Relaxed structures from a DFT study of Pt on C's site in C (Fd-3m)

They can include metastable forms and reference structures, such as a clean host or a free molecule. Learned potentials proposed many of the starting structures, and made any amorphous part.

A periodic cell (C127Pt), relaxed in r2SCAN:
128
Lattice="7.1195 -7.1195 0 7.1195 0 7.1195 0 -7.1195 7.1195" pbc="T T T"
C 4.884 -3.991 1.332
C 3.143 -2.262 1.344
C 6.559 -5.676 1.448
C 1.465 -0.706 1.604
C 5.767 -6.666 2.248
C 4.004 -4.897 2.223
C 2.224 -3.134 2.235
C 7.572 -8.537 2.311
C 6.672 -7.577 3.135
C 4.885 -5.789 3.127
C 8.452 -5.793 3.134
C 3.12 -4.009 3.108
C 6.673 -3.986 3.133
C 4.899 -2.226 3.115
C 1.324 -2.274 3.164
C 3.144 -0.452 3.154
C 7.565 -10.233 4.003
C 5.773 -8.455 4.015
C 9.344 -8.465 4.024
C 4.008 -6.668 3.994
C 7.558 -6.68 4.016
C 2.225 -4.883 3.983
C 5.782 -4.894 4.01
C 4.005 -3.114 4.005
C 1.323 -3.954 4.842
C 6.67 -9.343 4.896
C 4.885 -7.562 4.898
C 8.454 -7.566 4.904
C 3.144 -5.777 4.855
C 6.671 -5.787 4.9
C 10.235 -5.786 4.899
C 4.899 -4.003 4.893
C 8.452 -4.008 4.897
C 3.119 -2.219 4.9
C 6.673 -2.243 4.874
C 4.885 -0.44 4.881
C 7.572 -11.929 5.696
C 2.248 -6.633 5.715
C 5.774 -10.225 5.784
C 9.344 -10.215 5.772
C 7.558 -8.452 5.787
C 11.124 -8.453 5.785
C 3.988 -8.45 5.788
C 5.776 -6.674 5.788
C 9.343 -6.675 5.788
C 4.011 -4.886 5.774
C 7.56 -4.897 5.787
C 5.782 -3.119 5.783
C 1.466 -5.521 6.402
C 6.559 -0.553 6.56
C 6.674 -11.106 6.661
C 4.886 -9.34 6.675
C 8.454 -9.335 6.671
C 3.099 -7.554 6.682
C 6.669 -7.562 6.675
C 10.236 -7.563 6.676
C 4.888 -5.783 6.673
C 8.453 -5.786 6.675
C 12.014 -5.786 6.675
C 3.142 -3.967 6.665
C 6.67 -4.009 6.676
C 10.234 -4.008 6.676
C 4.885 -2.236 6.678
C 8.451 -2.241 6.683
C 9.366 -11.95 7.523
Pt 7.766 -13.793 7.561
C 5.766 -11.991 7.571
C 4.008 -10.243 7.568
C 7.558 -10.223 7.557
C 11.128 -10.225 7.558
C 2.247 -8.518 7.605
C 5.776 -8.451 7.563
C 9.343 -8.451 7.563
C 12.887 -8.475 7.556
C 3.992 -6.675 7.564
C 7.559 -6.674 7.564
C 11.125 -6.674 7.564
C 5.775 -4.897 7.564
C 9.342 -4.898 7.564
C 7.558 -3.125 7.569
C 8.45 -11.107 8.444
C 3.1 -5.794 8.445
C 6.671 -9.339 8.451
C 10.235 -9.341 8.451
C 4.888 -7.565 8.455
C 8.453 -7.563 8.451
C 12.014 -7.563 8.453
C 6.668 -5.785 8.452
C 10.235 -5.786 8.451
C 4.885 -4.008 8.453
C 8.454 -4.013 8.455
C 6.674 -2.243 8.466
C 11.108 -12.018 9.34
C 5.783 -10.229 9.344
C 9.338 -10.228 9.34
C 12.894 -10.243 9.344
C 7.56 -8.451 9.34
C 11.121 -8.452 9.342
C 5.776 -6.674 9.34
C 9.342 -6.673 9.339
C 7.558 -4.896 9.34
C 9.368 -13.835 9.412
C 7.555 -11.988 9.372
C 4.011 -8.461 9.353
C 10.225 -11.124 10.232
C 8.452 -9.341 10.229
C 12.009 -9.346 10.235
C 6.67 -7.562 10.227
C 10.235 -7.562 10.229
C 4.886 -5.785 10.229
C 8.454 -5.781 10.224
C 6.67 -4.006 10.232
C 11.128 -13.798 11.133
C 9.34 -12.016 11.13
C 12.894 -12.013 11.113
C 7.564 -10.234 11.123
C 11.115 -10.233 11.124
C 5.782 -8.455 11.118
C 9.338 -8.451 11.116
C 7.558 -6.668 11.111
C 12.01 -11.122 12.011
C 10.225 -9.342 12.014
C 8.451 -7.555 11.994
C 6.673 -5.772 11.992
C 12.886 -13.801 12.878
C 11.122 -12.014 12.904
C 9.339 -10.239 12.906
C 7.555 -8.481 12.874

A periodic cell (C127Pt, atomic moments summing to 1.6 μB), relaxed in r2SCAN:
128
Lattice="7.1195 -7.1195 0 7.1195 0 7.1195 0 -7.1195 7.1195" pbc="T T T"
C 4.867 -3.98 1.332
C 3.148 -2.255 1.335
C 6.489 -5.646 1.476
C 1.535 -0.649 1.544
C 3.992 -4.892 2.226
C 2.226 -3.125 2.228
C 7.589 -8.499 2.272
C 5.738 -6.66 2.26
C 6.677 -7.566 3.121
C 4.867 -5.787 3.139
C 8.453 -5.791 3.121
C 3.113 -4.006 3.112
C 6.669 -3.985 3.134
C 1.332 -2.256 3.146
C 4.897 -2.225 3.114
C 3.148 -0.444 3.146
C 7.57 -10.234 4.004
C 5.784 -8.454 4.006
C 9.346 -8.458 4.015
C 4.005 -6.672 4
C 7.561 -6.676 4.007
C 2.227 -4.89 3.993
C 5.779 -4.894 4.011
C 4.003 -3.114 4.004
C 6.675 -9.345 4.893
C 4.896 -7.564 4.893
C 8.453 -7.565 4.898
C 3.148 -5.785 4.862
C 6.675 -5.785 4.896
C 10.231 -5.784 4.894
C 1.331 -3.973 4.862
C 4.898 -4.004 4.894
C 8.453 -4.004 4.894
C 3.113 -2.222 4.896
C 6.668 -2.243 4.874
C 4.867 -0.441 4.868
C 7.588 -11.968 5.736
C 2.272 -6.651 5.736
C 5.784 -10.233 5.784
C 9.346 -10.223 5.779
C 4.007 -8.453 5.784
C 7.561 -8.454 5.784
C 11.112 -8.456 5.781
C 5.784 -6.675 5.784
C 9.34 -6.673 5.784
C 4.016 -4.889 5.778
C 7.562 -4.894 5.784
C 5.779 -3.121 5.783
C 1.534 -5.58 6.464
C 6.489 -0.583 6.531
C 6.678 -11.119 6.672
C 4.896 -9.345 6.673
C 8.453 -9.341 6.673
C 3.127 -7.563 6.674
C 6.675 -7.564 6.674
C 10.227 -7.564 6.674
C 4.899 -5.783 6.673
C 8.452 -5.784 6.673
C 11.997 -5.784 6.673
C 3.147 -3.973 6.674
C 6.675 -4.006 6.675
C 10.231 -4.004 6.673
C 4.867 -2.249 6.675
C 8.453 -2.229 6.681
C 9.391 -11.968 7.541
C 12.858 -8.488 7.55
Pt 7.61 -13.792 7.565
C 5.738 -11.98 7.577
C 4.005 -10.238 7.565
C 7.561 -10.232 7.561
C 11.124 -10.23 7.562
C 2.272 -8.499 7.587
C 5.784 -8.454 7.563
C 9.339 -8.454 7.564
C 4.01 -6.674 7.563
C 7.562 -6.674 7.564
C 11.113 -6.674 7.564
C 5.784 -4.894 7.564
C 9.339 -4.894 7.563
C 7.561 -3.116 7.566
C 8.452 -11.119 8.446
C 6.674 -9.342 8.453
C 10.231 -9.344 8.454
C 4.9 -7.565 8.454
C 8.452 -7.564 8.453
C 11.998 -7.564 8.454
C 3.127 -5.786 8.453
C 6.675 -5.784 8.453
C 10.227 -5.784 8.453
C 4.896 -4.004 8.454
C 8.453 -4.008 8.454
C 6.678 -2.229 8.456
C 11.126 -12.015 9.343
C 5.779 -10.227 9.344
C 9.339 -10.234 9.342
C 12.903 -10.235 9.343
C 4.016 -8.459 9.349
C 7.562 -8.454 9.343
C 11.116 -8.455 9.344
C 5.784 -6.673 9.343
C 9.339 -6.675 9.343
C 7.561 -4.894 9.343
C 9.392 -13.817 9.392
C 7.545 -11.991 9.368
C 10.232 -11.125 10.232
C 8.453 -9.344 10.233
C 12.014 -9.344 10.233
C 6.674 -7.563 10.231
C 10.231 -7.564 10.233
C 4.896 -5.784 10.234
C 8.453 -5.783 10.229
C 6.675 -4.003 10.234
C 11.125 -13.795 11.127
C 9.339 -12.015 11.123
C 12.903 -12.014 11.121
C 7.56 -10.234 11.123
C 11.12 -10.233 11.123
C 5.778 -8.454 11.116
C 9.339 -8.453 11.123
C 7.561 -6.672 11.12
C 12.014 -11.124 12.013
C 10.232 -9.342 12.015
C 8.453 -7.557 12.007
C 6.677 -5.782 12.006
C 12.857 -13.807 12.867
C 11.116 -12.013 12.902
C 9.339 -10.233 12.905
C 7.545 -8.477 12.878

A periodic cell (C127Pt, charge +2), relaxed in r2SCAN:
128
Lattice="7.1195 -7.1195 0 7.1195 0 7.1195 0 -7.1195 7.1195" pbc="T T T"
C 4.866 -3.975 1.344
C 3.142 -2.25 1.345
C 6.5 -5.602 1.515
C 1.505 -0.608 1.498
C 3.991 -4.891 2.23
C 2.226 -3.126 2.229
C 7.58 -8.495 2.265
C 5.745 -6.664 2.268
C 6.68 -7.563 3.132
C 4.867 -5.777 3.144
C 8.455 -5.788 3.131
C 3.114 -4.004 3.116
C 6.663 -3.976 3.143
C 1.341 -2.25 3.141
C 4.895 -2.224 3.114
C 3.141 -0.455 3.141
C 7.566 -10.233 4.004
C 5.783 -8.456 4.009
C 9.346 -8.458 4.016
C 4.003 -6.676 4.005
C 7.564 -6.674 4.015
C 2.226 -4.891 3.995
C 5.779 -4.891 4.017
C 4.004 -3.115 4.005
C 6.678 -9.343 4.896
C 4.897 -7.563 4.897
C 8.456 -7.565 4.901
C 3.142 -5.776 4.869
C 6.675 -5.783 4.901
C 10.234 -5.786 4.896
C 1.34 -3.978 4.868
C 4.895 -4.006 4.896
C 8.456 -4.006 4.896
C 6.663 -2.253 4.866
C 3.114 -2.226 4.894
C 4.866 -0.453 4.865
C 7.58 -11.973 5.744
C 2.265 -6.665 5.747
C 5.782 -10.23 5.783
C 9.345 -10.224 5.781
C 4.009 -8.456 5.783
C 7.563 -8.453 5.786
C 11.111 -8.459 5.781
C 5.786 -6.675 5.786
C 9.342 -6.673 5.787
C 4.015 -4.892 5.782
C 7.565 -4.896 5.786
C 5.779 -3.127 5.782
C 1.505 -5.621 6.512
C 6.5 -0.626 6.494
C 6.68 -11.107 6.675
C 4.897 -9.342 6.676
C 8.456 -9.337 6.674
C 3.132 -7.562 6.677
C 6.677 -7.563 6.675
C 10.229 -7.565 6.673
C 4.902 -5.784 6.674
C 8.454 -5.786 6.676
C 11.999 -5.788 6.678
C 3.142 -3.979 6.665
C 6.675 -4.011 6.674
C 10.234 -4.006 6.676
C 4.867 -2.254 6.666
C 8.455 -2.24 6.678
Pt 7.54 -13.794 7.566
C 5.744 -11.971 7.572
C 9.384 -11.976 7.557
C 4.003 -10.233 7.563
C 7.564 -10.224 7.564
C 11.123 -10.235 7.567
C 2.265 -8.492 7.573
C 5.787 -8.452 7.563
C 9.343 -8.452 7.565
C 12.865 -8.497 7.556
C 4.015 -6.674 7.564
C 7.564 -6.675 7.565
C 11.114 -6.674 7.565
C 5.786 -4.896 7.565
C 9.342 -4.896 7.564
C 7.564 -3.125 7.564
C 8.454 -11.108 8.45
C 6.675 -9.338 8.455
C 10.234 -9.343 8.454
C 4.902 -7.565 8.454
C 8.455 -7.563 8.453
C 12 -7.561 8.451
C 3.132 -5.787 8.453
C 6.677 -5.785 8.453
C 10.229 -5.783 8.455
C 4.897 -4.007 8.454
C 8.456 -4.011 8.455
C 6.68 -2.242 8.454
C 11.128 -12.013 9.346
C 5.779 -10.221 9.347
C 9.345 -10.23 9.346
C 12.903 -10.239 9.346
C 4.015 -8.457 9.348
C 7.565 -8.452 9.342
C 11.12 -8.455 9.346
C 5.786 -6.673 9.342
C 9.343 -6.675 9.342
C 7.563 -4.896 9.342
C 9.385 -13.804 9.383
C 7.561 -11.974 9.383
C 10.235 -11.125 10.234
C 8.455 -9.342 10.232
C 12.016 -9.344 10.234
C 6.675 -7.565 10.228
C 10.233 -7.563 10.233
C 4.897 -5.786 10.232
C 8.456 -5.783 10.227
C 6.678 -4.006 10.234
C 11.122 -13.793 11.123
C 9.346 -12.013 11.129
C 12.902 -12.013 11.12
C 7.569 -10.234 11.124
C 11.123 -10.234 11.124
C 5.779 -8.457 11.112
C 9.345 -8.455 11.12
C 7.564 -6.674 11.114
C 12.016 -11.124 12.014
C 10.235 -9.344 12.015
C 8.454 -7.56 11.998
C 6.68 -5.785 11.998
C 12.863 -13.803 12.86
C 11.12 -12.013 12.903
C 9.345 -10.239 12.903
C 7.561 -8.493 12.865

A periodic cell (C127Pt, charge -2, atomic moments summing to 1.5 μB), relaxed in r2SCAN:
128
Lattice="7.1195 -7.1195 0 7.1195 0 7.1195 0 -7.1195 7.1195" pbc="T T T"
C 4.872 -3.983 1.326
C 3.143 -2.257 1.331
C 6.507 -5.629 1.494
C 1.513 -0.684 1.578
C 3.997 -4.892 2.227
C 2.223 -3.126 2.23
C 7.585 -8.507 2.279
C 5.754 -6.652 2.253
C 6.676 -7.567 3.12
C 4.872 -5.793 3.136
C 8.455 -5.788 3.121
C 3.112 -4.007 3.11
C 6.679 -3.982 3.137
C 4.896 -2.223 3.112
C 3.144 -0.441 3.148
C 1.322 -2.264 3.154
C 7.572 -10.234 4.004
C 5.784 -8.453 4.008
C 9.343 -8.46 4.016
C 4.006 -6.668 3.998
C 7.562 -6.676 4.007
C 2.224 -4.888 3.992
C 5.778 -4.892 4.011
C 4.002 -3.115 4.004
C 6.675 -9.344 4.895
C 4.892 -7.565 4.893
C 8.454 -7.564 4.899
C 3.143 -5.788 4.86
C 6.673 -5.785 4.896
C 10.236 -5.785 4.895
C 1.322 -3.965 4.854
C 4.896 -4.005 4.896
C 8.454 -4.004 4.894
C 3.112 -2.222 4.898
C 6.679 -2.247 4.87
C 4.872 -0.436 4.872
C 7.585 -11.961 5.729
C 2.253 -6.64 5.736
C 5.785 -10.232 5.786
C 9.342 -10.223 5.777
C 4.001 -8.451 5.787
C 7.561 -8.452 5.786
C 11.117 -8.456 5.781
C 5.779 -6.674 5.785
C 9.342 -6.674 5.786
C 4.009 -4.89 5.779
C 7.561 -4.895 5.785
C 5.779 -3.119 5.782
C 1.513 -5.545 6.429
C 6.507 -0.6 6.514
C 6.677 -11.12 6.671
C 4.893 -9.345 6.672
C 8.454 -9.34 6.674
C 3.11 -7.563 6.675
C 6.671 -7.564 6.674
C 10.234 -7.564 6.674
C 4.892 -5.785 6.674
C 8.453 -5.784 6.673
C 12.012 -5.786 6.675
C 3.143 -3.972 6.677
C 6.673 -4.006 6.675
C 10.235 -4.005 6.675
C 4.873 -2.245 6.682
C 8.454 -2.229 6.678
C 9.373 -11.968 7.529
C 12.874 -8.481 7.541
Pt 7.684 -13.793 7.562
C 5.754 -11.986 7.586
C 4.006 -10.239 7.569
C 7.561 -10.231 7.562
C 11.126 -10.228 7.558
C 2.254 -8.5 7.599
C 5.78 -8.453 7.564
C 9.341 -8.452 7.564
C 3.995 -6.674 7.564
C 7.56 -6.674 7.563
C 11.122 -6.674 7.564
C 5.779 -4.895 7.563
C 9.341 -4.896 7.563
C 7.562 -3.117 7.565
C 8.454 -11.119 8.449
C 6.672 -9.342 8.453
C 10.235 -9.343 8.452
C 4.892 -7.563 8.453
C 8.453 -7.564 8.454
C 12.012 -7.562 8.452
C 3.11 -5.786 8.452
C 6.671 -5.785 8.453
C 10.234 -5.784 8.453
C 4.893 -4.003 8.455
C 8.453 -4.008 8.454
C 6.677 -2.228 8.456
C 11.12 -12.017 9.34
C 5.779 -10.228 9.345
C 9.338 -10.232 9.339
C 12.904 -10.236 9.341
C 4.01 -8.458 9.348
C 7.561 -8.453 9.342
C 11.121 -8.452 9.341
C 5.779 -6.674 9.343
C 9.342 -6.674 9.341
C 7.561 -4.896 9.341
C 9.373 -13.828 9.392
C 7.54 -11.984 9.375
C 10.23 -11.124 10.232
C 8.454 -9.344 10.233
C 12.014 -9.344 10.233
C 6.673 -7.563 10.231
C 10.236 -7.562 10.232
C 4.892 -5.783 10.234
C 8.453 -5.784 10.228
C 6.675 -4.004 10.232
C 11.126 -13.799 11.129
C 9.338 -12.017 11.126
C 12.903 -12.015 11.119
C 7.561 -10.234 11.123
C 11.119 -10.233 11.123
C 5.778 -8.456 11.117
C 9.338 -8.45 11.12
C 7.562 -6.672 11.12
C 12.014 -11.124 12.013
C 10.23 -9.343 12.015
C 8.455 -7.56 12.005
C 6.676 -5.781 12.006
C 12.874 -13.815 12.874
C 11.122 -12.016 12.906
C 9.337 -10.236 12.908
C 7.54 -8.484 12.871

A periodic cell (C127Pt, charge -4), relaxed in r2SCAN:
128
Lattice="7.1195 -7.1195 0 7.1195 0 7.1195 0 -7.1195 7.1195" pbc="T T T"
C 4.867 -3.978 1.325
C 3.14 -2.251 1.323
C 6.467 -5.603 1.521
C 1.54 -0.663 1.556
C 3.993 -4.893 2.225
C 2.223 -3.121 2.227
C 7.591 -8.482 2.253
C 5.751 -6.645 2.25
C 6.679 -7.56 3.11
C 4.865 -5.794 3.141
C 8.456 -5.785 3.117
C 3.109 -4.008 3.11
C 6.683 -3.98 3.136
C 1.326 -2.255 3.144
C 4.898 -2.222 3.111
C 3.142 -0.434 3.14
C 7.583 -10.234 4.005
C 9.343 -8.457 4.011
C 5.788 -8.45 4.005
C 4.001 -6.666 3.999
C 7.563 -6.672 4.004
C 2.223 -4.891 3.997
C 5.777 -4.893 4.009
C 4.002 -3.115 4.004
C 6.678 -9.347 4.891
C 4.893 -7.564 4.889
C 8.453 -7.563 4.897
C 3.142 -5.795 4.868
C 6.674 -5.784 4.896
C 10.239 -5.787 4.891
C 1.326 -3.974 4.864
C 4.898 -4.007 4.896
C 8.458 -4 4.889
C 3.109 -2.221 4.898
C 6.683 -2.247 4.872
C 4.866 -0.434 4.867
C 7.59 -11.986 5.755
C 5.789 -10.234 5.787
C 9.343 -10.227 5.781
C 7.562 -8.454 5.785
C 11.113 -8.455 5.782
C 4.007 -8.448 5.789
C 5.781 -6.675 5.782
C 9.342 -6.673 5.782
C 2.25 -6.643 5.752
C 4.009 -4.892 5.78
C 7.567 -4.893 5.783
C 5.778 -3.119 5.781
C 1.541 -5.566 6.45
C 6.47 -0.625 6.488
C 6.678 -11.129 6.677
C 4.893 -9.348 6.672
C 8.452 -9.341 6.675
C 3.116 -7.566 6.672
C 6.673 -7.564 6.674
C 10.23 -7.564 6.673
C 4.895 -5.784 6.673
C 8.454 -5.782 6.671
C 12.01 -5.785 6.674
C 3.141 -3.978 6.684
C 6.674 -4.005 6.673
C 10.239 -4.003 6.675
C 4.868 -2.25 6.682
C 8.457 -2.226 6.673
C 9.372 -11.982 7.532
C 12.872 -8.478 7.533
Pt 7.619 -13.792 7.565
C 5.751 -11.989 7.594
C 4.002 -10.238 7.57
C 7.564 -10.235 7.565
C 11.122 -10.229 7.556
C 2.253 -8.485 7.595
C 5.781 -8.456 7.563
C 9.342 -8.456 7.565
C 4 -6.674 7.563
C 7.562 -6.674 7.564
C 11.119 -6.674 7.563
C 5.782 -4.892 7.564
C 9.341 -4.893 7.562
C 7.563 -3.114 7.562
C 6.679 -2.219 8.45
C 8.457 -11.122 8.455
C 6.674 -9.343 8.454
C 10.24 -9.345 8.452
C 4.895 -7.564 8.454
C 8.454 -7.566 8.455
C 12.01 -7.563 8.452
C 3.116 -5.783 8.454
C 6.673 -5.784 8.454
C 10.23 -5.784 8.453
C 4.893 -4 8.455
C 8.453 -4.007 8.452
C 11.127 -12.019 9.338
C 5.777 -10.228 9.345
C 9.337 -10.234 9.338
C 12.908 -10.234 9.339
C 4.009 -8.456 9.346
C 7.567 -8.455 9.344
C 11.124 -8.449 9.338
C 5.781 -6.674 9.345
C 9.342 -6.675 9.344
C 7.562 -4.894 9.342
C 9.37 -13.825 9.375
C 7.53 -11.989 9.37
C 10.235 -11.124 10.234
C 8.458 -9.348 10.238
C 12.017 -9.343 10.232
C 6.675 -7.565 10.232
C 10.239 -7.561 10.235
C 4.893 -5.783 10.238
C 8.454 -5.785 10.23
C 6.678 -4.001 10.236
C 11.122 -13.802 11.128
C 9.335 -12.02 11.123
C 12.908 -12.017 11.122
C 7.569 -10.234 11.124
C 11.125 -10.234 11.123
C 5.776 -8.456 11.118
C 9.336 -8.448 11.123
C 7.563 -6.675 11.123
C 12.017 -11.126 12.014
C 10.235 -9.344 12.014
C 8.456 -7.564 12.009
C 6.679 -5.788 12.018
C 12.872 -13.822 12.878
C 11.123 -12.019 12.908
C 9.336 -10.234 12.909
C 7.531 -8.478 12.877

A periodic cell (C127Pt, charge -3, atomic moments summing to 0.7 μB), relaxed in r2SCAN:
128
Lattice="7.1195 -7.1195 0 7.1195 0 7.1195 0 -7.1195 7.1195" pbc="T T T"
C 4.866 -3.978 1.324
C 3.144 -2.255 1.325
C 6.474 -5.628 1.495
C 1.548 -0.67 1.565
C 3.994 -4.893 2.226
C 2.224 -3.122 2.228
C 7.593 -8.488 2.26
C 5.746 -6.649 2.252
C 6.678 -7.565 3.111
C 4.866 -5.795 3.141
C 8.456 -5.788 3.115
C 3.11 -4.008 3.11
C 6.678 -3.984 3.134
C 1.325 -2.257 3.147
C 4.897 -2.223 3.112
C 3.145 -0.435 3.145
C 7.577 -10.234 4.004
C 5.787 -8.451 4.005
C 9.344 -8.457 4.012
C 4.004 -6.668 3.998
C 7.563 -6.675 4.002
C 2.224 -4.891 3.996
C 5.777 -4.893 4.009
C 4 -3.114 4.004
C 6.677 -9.345 4.893
C 4.895 -7.564 4.892
C 8.452 -7.563 4.896
C 3.145 -5.794 4.863
C 6.673 -5.784 4.893
C 10.234 -5.785 4.893
C 1.324 -3.972 4.861
C 4.897 -4.006 4.896
C 8.455 -4.003 4.892
C 3.11 -2.221 4.898
C 6.678 -2.244 4.874
C 4.866 -0.433 4.867
C 7.592 -11.98 5.748
C 2.26 -6.642 5.746
C 5.787 -10.233 5.786
C 9.343 -10.226 5.78
C 7.562 -8.454 5.784
C 11.113 -8.455 5.781
C 4.007 -8.449 5.789
C 5.782 -6.673 5.784
C 9.339 -6.674 5.783
C 4.009 -4.89 5.779
C 7.562 -4.893 5.783
C 5.777 -3.119 5.783
C 1.547 -5.559 6.443
C 6.474 -0.6 6.512
C 6.678 -11.128 6.673
C 4.895 -9.346 6.673
C 8.452 -9.342 6.675
C 3.119 -7.565 6.672
C 6.674 -7.564 6.673
C 10.23 -7.564 6.674
C 4.895 -5.784 6.674
C 8.454 -5.783 6.672
C 12.008 -5.785 6.674
C 3.143 -3.974 6.683
C 6.674 -4.003 6.674
C 10.234 -4.004 6.674
C 4.867 -2.25 6.684
C 8.456 -2.223 6.677
C 9.38 -11.977 7.531
C 12.866 -8.48 7.537
Pt 7.644 -13.794 7.563
C 5.746 -11.987 7.59
C 4.004 -10.24 7.568
C 7.562 -10.237 7.563
C 11.123 -10.228 7.559
C 2.261 -8.491 7.596
C 5.783 -8.454 7.564
C 9.339 -8.454 7.563
C 4.002 -6.674 7.564
C 7.562 -6.674 7.563
C 11.118 -6.674 7.564
C 5.783 -4.894 7.563
C 9.339 -4.894 7.564
C 7.562 -3.111 7.564
C 8.455 -11.124 8.45
C 6.673 -9.345 8.453
C 10.234 -9.344 8.453
C 4.895 -7.564 8.454
C 8.454 -7.565 8.455
C 12.008 -7.563 8.453
C 3.119 -5.783 8.455
C 6.673 -5.784 8.454
C 10.23 -5.784 8.453
C 4.895 -4.002 8.454
C 8.452 -4.006 8.453
C 6.678 -2.22 8.454
C 11.126 -12.019 9.338
C 5.777 -10.229 9.345
C 9.337 -10.235 9.339
C 12.907 -10.234 9.34
C 4.009 -8.458 9.348
C 7.562 -8.454 9.344
C 11.12 -8.45 9.34
C 5.782 -6.675 9.344
C 9.339 -6.673 9.344
C 7.562 -4.894 9.343
C 9.38 -13.826 9.381
C 7.535 -11.993 9.366
C 10.233 -11.125 10.232
C 8.455 -9.345 10.235
C 12.015 -9.343 10.232
C 6.673 -7.564 10.234
C 10.234 -7.562 10.234
C 4.895 -5.784 10.235
C 8.452 -5.785 10.231
C 6.677 -4.003 10.235
C 11.124 -13.799 11.129
C 9.338 -12.018 11.123
C 12.906 -12.016 11.122
C 7.561 -10.234 11.123
C 11.121 -10.233 11.123
C 5.777 -8.455 11.118
C 9.338 -8.45 11.123
C 7.563 -6.673 11.126
C 12.015 -11.125 12.014
C 10.233 -9.343 12.014
C 8.456 -7.56 12.012
C 6.678 -5.783 12.016
C 12.865 -13.819 12.875
C 11.12 -12.017 12.906
C 9.337 -10.233 12.908
C 7.535 -8.474 12.88

A periodic cell (C127Pt, charge -1, atomic moments summing to 0.8 μB), relaxed in r2SCAN:
128
Lattice="7.1195 -7.1195 0 7.1195 0 7.1195 0 -7.1195 7.1195" pbc="T T T"
C 4.881 -3.986 1.329
C 3.14 -2.259 1.338
C 6.548 -5.632 1.488
C 1.469 -0.698 1.591
C 4.003 -4.893 2.225
C 2.223 -3.131 2.234
C 7.574 -8.53 2.301
C 5.768 -6.655 2.254
C 6.674 -7.572 3.132
C 4.881 -5.789 3.132
C 8.453 -5.788 3.133
C 3.117 -4.008 3.11
C 6.681 -3.978 3.14
C 4.897 -2.223 3.113
C 3.14 -0.448 3.15
C 1.322 -2.272 3.162
C 7.565 -10.234 4.004
C 5.777 -8.453 4.013
C 9.343 -8.464 4.021
C 4.007 -6.667 3.998
C 7.56 -6.677 4.015
C 2.223 -4.885 3.986
C 5.782 -4.891 4.011
C 4.005 -3.114 4.004
C 1.322 -3.957 4.846
C 6.671 -9.341 4.896
C 4.886 -7.563 4.898
C 8.454 -7.565 4.902
C 3.14 -5.781 4.858
C 6.671 -5.785 4.9
C 10.239 -5.787 4.899
C 4.897 -4.005 4.895
C 8.455 -4.007 4.897
C 6.681 -2.25 4.867
C 3.117 -2.221 4.898
C 4.881 -0.439 4.875
C 7.574 -11.938 5.706
C 2.241 -6.635 5.724
C 5.777 -10.226 5.785
C 9.342 -10.217 5.774
C 7.559 -8.45 5.787
C 11.123 -8.455 5.782
C 3.989 -8.449 5.788
C 5.776 -6.674 5.787
C 9.344 -6.675 5.788
C 4.008 -4.888 5.777
C 7.561 -4.897 5.787
C 5.782 -3.121 5.78
C 1.469 -5.53 6.416
C 6.548 -0.596 6.52
C 6.674 -11.107 6.666
C 4.886 -9.34 6.674
C 8.454 -9.336 6.672
C 3.096 -7.556 6.681
C 6.668 -7.562 6.676
C 10.238 -7.564 6.674
C 4.887 -5.784 6.674
C 8.454 -5.785 6.675
C 12.024 -5.789 6.679
C 3.139 -3.97 6.67
C 6.671 -4.01 6.675
C 10.239 -4.009 6.676
C 4.881 -2.242 6.678
C 8.453 -2.242 6.677
C 9.36 -11.956 7.525
C 12.888 -8.482 7.545
Pt 7.726 -13.794 7.563
C 5.768 -11.985 7.582
C 4.006 -10.24 7.57
C 7.56 -10.223 7.56
C 11.126 -10.228 7.557
C 2.241 -8.512 7.603
C 5.776 -8.451 7.564
C 9.344 -8.449 7.563
C 3.988 -6.674 7.564
C 7.56 -6.674 7.563
C 11.128 -6.674 7.564
C 5.776 -4.897 7.563
C 9.344 -4.899 7.564
C 7.56 -3.125 7.567
C 8.453 -11.106 8.45
C 12.024 -7.559 8.449
C 3.096 -5.792 8.446
C 6.671 -9.338 8.452
C 10.238 -9.339 8.45
C 4.887 -7.564 8.454
C 8.454 -7.562 8.452
C 6.669 -5.786 8.452
C 10.238 -5.784 8.453
C 4.886 -4.008 8.453
C 8.454 -4.012 8.455
C 6.674 -2.241 8.461
C 11.108 -12.018 9.339
C 5.782 -10.227 9.347
C 9.342 -10.226 9.339
C 12.897 -10.242 9.342
C 4.008 -8.46 9.35
C 7.561 -8.451 9.34
C 11.128 -8.449 9.339
C 5.776 -6.674 9.341
C 9.344 -6.673 9.338
C 7.559 -4.897 9.34
C 9.361 -13.833 9.403
C 7.549 -11.974 9.384
C 10.228 -11.124 10.233
C 8.455 -9.341 10.23
C 12.012 -9.344 10.233
C 6.671 -7.563 10.227
C 10.239 -7.561 10.228
C 4.886 -5.785 10.229
C 8.454 -5.783 10.225
C 6.671 -4.006 10.231
C 11.126 -13.8 11.129
C 9.342 -12.018 11.131
C 12.897 -12.014 11.114
C 7.565 -10.234 11.123
C 11.118 -10.233 11.123
C 5.782 -8.457 11.116
C 9.342 -8.45 11.115
C 7.56 -6.671 11.112
C 12.012 -11.123 12.013
C 10.227 -9.343 12.014
C 8.453 -7.56 11.994
C 6.674 -5.776 11.995
C 12.887 -13.813 12.873
C 11.129 -12.018 12.908
C 9.341 -10.241 12.908
C 7.549 -8.494 12.862
